Relaxed structures: Hf2RuAl3

In Hf2RuAl3, every Hf atom was replaced by Zr, Nb or Ta. Each began in the structure of Hf2RuAl3, and the atoms and the lattice relaxed within its symmetry.

Hf2RuAl3 (R-3m), relaxed in LDA (GPAW):
{"group": "R-3m", "cell": {"a": 5.161, "c": 12.532}, "sites": [["Al", "9d", 0, 0.5, 0.5], ["Hf", "6c", 0, 0, 0.3707], ["Ru", "3a", 0, 0, 0]]}

Hf2RuAl3 (R-3m), relaxed in LAK (VASP):
{"group": "R-3m", "cell": {"a": 5.251, "c": 12.813}, "sites": [["Al", "9d", 0, 0.5, 0.5], ["Hf", "6c", 0, 0, 0.3718], ["Ru", "3a", 0, 0, 0]]}

Hf2RuAl3 (R-3m), relaxed in HSE06 (our DFT code):
{"group": "R-3m", "cell": {"a": 5.225, "c": 12.699}, "sites": [["Al", "9d", 0, 0.5, 0.5], ["Hf", "6c", 0, 0, 0.3712], ["Ru", "3a", 0, 0, 0]]}

Hf2RuAl3 (R-3m), relaxed in HISS (our DFT code):
{"group": "R-3m", "cell": {"a": 5.211, "c": 12.678}, "sites": [["Al", "9d", 0, 0.5, 0.5], ["Hf", "6c", 0, 0, 0.3714], ["Ru", "3a", 0, 0, 0]]}

Hf2RuAl3 (R-3m), relaxed in rev-vdW-DF2 (CP2K):
{"group": "R-3m", "cell": {"a": 5.225, "c": 12.72}, "sites": [["Al", "9d", 0, 0.5, 0.5], ["Hf", "6c", 0, 0, 0.3714], ["Ru", "3a", 0, 0, 0]]}

Zr2RuAl3 (R-3m), relaxed in PBEsol (our DFT code):
{"group": "R-3m", "cell": {"a": 5.248, "c": 12.661}, "sites": [["Al", "9d", 0, 0.5, 0.5], ["Ru", "3a", 0, 0, 0], ["Zr", "6c", 0, 0, 0.3707]]}

Zr2RuAl3 (R-3m), relaxed in LDA (GPAW):
{"group": "R-3m", "cell": {"a": 5.206, "c": 12.561}, "sites": [["Al", "9d", 0, 0.5, 0.5], ["Ru", "3a", 0, 0, 0], ["Zr", "6c", 0, 0, 0.3706]]}

Zr2RuAl3 (R-3m), relaxed in N12 (VASP):
{"group": "R-3m", "cell": {"a": 5.245, "c": 12.783}, "sites": [["Al", "9d", 0, 0.5, 0.5], ["Ru", "3a", 0, 0, 0], ["Zr", "6c", 0, 0, 0.3711]]}

Zr2RuAl3 (R-3m), relaxed in LAK (VASP):
{"group": "R-3m", "cell": {"a": 5.316, "c": 12.882}, "sites": [["Al", "9d", 0, 0.5, 0.5], ["Ru", "3a", 0, 0, 0], ["Zr", "6c", 0, 0, 0.3716]]}

Zr2RuAl3 (R-3m), relaxed in HSE06 (our DFT code):
{"group": "R-3m", "cell": {"a": 5.266, "c": 12.72}, "sites": [["Al", "9d", 0, 0.5, 0.5], ["Ru", "3a", 0, 0, 0], ["Zr", "6c", 0, 0, 0.3711]]}

Zr2RuAl3 (R-3m), relaxed in HISS (our DFT code):
{"group": "R-3m", "cell": {"a": 5.254, "c": 12.712}, "sites": [["Al", "9d", 0, 0.5, 0.5], ["Ru", "3a", 0, 0, 0], ["Zr", "6c", 0, 0, 0.3713]]}

Nb2RuAl3 (R-3m), relaxed in PBEsol (our DFT code):
{"group": "R-3m", "cell": {"a": 5.163, "c": 11.934}, "sites": [["Al", "9d", 0, 0.5, 0.5], ["Nb", "6c", 0, 0, 0.3819], ["Ru", "3a", 0, 0, 0]]}

Nb2RuAl3 (R-3m), relaxed in LDA (GPAW):
{"group": "R-3m", "cell": {"a": 5.131, "c": 11.821}, "sites": [["Al", "9d", 0, 0.5, 0.5], ["Nb", "6c", 0, 0, 0.3822], ["Ru", "3a", 0, 0, 0]]}

Nb2RuAl3 (R-3m), relaxed in N12 (VASP):
{"group": "R-3m", "cell": {"a": 5.164, "c": 11.807}, "sites": [["Al", "9d", 0, 0.5, 0.5], ["Nb", "6c", 0, 0, 0.3794], ["Ru", "3a", 0, 0, 0]]}

Nb2RuAl3 (R-3m), relaxed in LAK (VASP):
{"group": "R-3m", "cell": {"a": 5.205, "c": 12.183}, "sites": [["Al", "9d", 0, 0.5, 0.5], ["Nb", "6c", 0, 0, 0.3815], ["Ru", "3a", 0, 0, 0]]}

Nb2RuAl3 (R-3m), relaxed in HSE06 (our DFT code):
{"group": "R-3m", "cell": {"a": 5.164, "c": 11.972}, "sites": [["Al", "9d", 0, 0.5, 0.5], ["Nb", "6c", 0, 0, 0.3821], ["Ru", "3a", 0, 0, 0]]}

Nb2RuAl3 (R-3m), relaxed in HISS (our DFT code):
{"group": "R-3m", "cell": {"a": 5.138, "c": 11.983}, "sites": [["Al", "9d", 0, 0.5, 0.5], ["Nb", "6c", 0, 0, 0.3813], ["Ru", "3a", 0, 0, 0]]}

Ta2RuAl3 (R-3m), relaxed in PBEsol (our DFT code):
{"group": "R-3m", "cell": {"a": 5.1, "c": 12.1}, "sites": [["Al", "9d", 0, 0.5, 0.5], ["Ru", "3a", 0, 0, 0], ["Ta", "6c", 0, 0, 0.3793]]}

Ta2RuAl3 (R-3m), relaxed in LDA (GPAW):
{"group": "R-3m", "cell": {"a": 5.068, "c": 12.0}, "sites": [["Al", "9d", 0, 0.5, 0.5], ["Ru", "3a", 0, 0, 0], ["Ta", "6c", 0, 0, 0.3796]]}

Ta2RuAl3 (R-3m), relaxed in N12 (VASP):
{"group": "R-3m", "cell": {"a": 5.1, "c": 11.959}, "sites": [["Al", "9d", 0, 0.5, 0.5], ["Ru", "3a", 0, 0, 0], ["Ta", "6c", 0, 0, 0.3776]]}

Ta2RuAl3 (R-3m), relaxed in LAK (VASP):
{"group": "R-3m", "cell": {"a": 5.146, "c": 12.273}, "sites": [["Al", "9d", 0, 0.5, 0.5], ["Ru", "3a", 0, 0, 0], ["Ta", "6c", 0, 0, 0.3787]]}

Ta2RuAl3 (R-3m), relaxed in HSE06 (our DFT code):
{"group": "R-3m", "cell": {"a": 5.107, "c": 12.127}, "sites": [["Al", "9d", 0, 0.5, 0.5], ["Ru", "3a", 0, 0, 0], ["Ta", "6c", 0, 0, 0.379]]}

Ta2RuAl3 (R-3m), relaxed in HISS (our DFT code):
{"group": "R-3m", "cell": {"a": 5.088, "c": 12.105}, "sites": [["Al", "9d", 0, 0.5, 0.5], ["Ru", "3a", 0, 0, 0], ["Ta", "6c", 0, 0, 0.3786]]}

Ta2RuAl3 (R-3m), relaxed in rev-vdW-DF2 (CP2K):
{"group": "R-3m", "cell": {"a": 5.118, "c": 12.187}, "sites": [["Al", "9d", 0, 0.5, 0.5], ["Ru", "3a", 0, 0, 0], ["Ta", "6c", 0, 0, 0.3793]]}

Ta2RuAl3 (R-3m), held on the lattice of Hf2RuAl3, relaxed in r2SCAN (our DFT code):
{"group": "R-3m", "cell": {"a": 5.223, "c": 12.694}, "sites": [["Al", "9d", 0, 0.5, 0.5], ["Ru", "3a", 0, 0, 0], ["Ta", "6c", 0, 0, 0.3795]]}

Ta2RuAl3 (R-3m), held on the lattice of Hf2RuAl3, relaxed in PBEsol (our DFT code):
{"group": "R-3m", "cell": {"a": 5.202, "c": 12.63}, "sites": [["Al", "9d", 0, 0.5, 0.5], ["Ru", "3a", 0, 0, 0], ["Ta", "6c", 0, 0, 0.38]]}

Ta2RuAl3 (R-3m), held on the lattice of Hf2RuAl3, relaxed in LDA (GPAW):
{"group": "R-3m", "cell": {"a": 5.161, "c": 12.531}, "sites": [["Al", "9d", 0, 0.5, 0.5], ["Ru", "3a", 0, 0, 0], ["Ta", "6c", 0, 0, 0.3803]]}

Ta2RuAl3 (R-3m), held on the lattice of Hf2RuAl3, relaxed in N12 (VASP):
{"group": "R-3m", "cell": {"a": 5.191, "c": 12.712}, "sites": [["Al", "9d", 0, 0.5, 0.5], ["Ru", "3a", 0, 0, 0], ["Ta", "6c", 0, 0, 0.3769]]}

Ta2RuAl3 (R-3m), held on the lattice of Hf2RuAl3, relaxed in LAK (VASP):
{"group": "R-3m", "cell": {"a": 5.251, "c": 12.812}, "sites": [["Al", "9d", 0, 0.5, 0.5], ["Ru", "3a", 0, 0, 0], ["Ta", "6c", 0, 0, 0.3793]]}

Ta2RuAl3 (R-3m), held on the lattice of Hf2RuAl3, relaxed in HSE06 (our DFT code):
{"group": "R-3m", "cell": {"a": 5.225, "c": 12.699}, "sites": [["Al", "9d", 0, 0.5, 0.5], ["Ru", "3a", 0, 0, 0], ["Ta", "6c", 0, 0, 0.3799]]}

Ta2RuAl3 (R-3m), held on the lattice of Hf2RuAl3, relaxed in HISS (our DFT code):
{"group": "R-3m", "cell": {"a": 5.211, "c": 12.677}, "sites": [["Al", "9d", 0, 0.5, 0.5], ["Ru", "3a", 0, 0, 0], ["Ta", "6c", 0, 0, 0.3795]]}
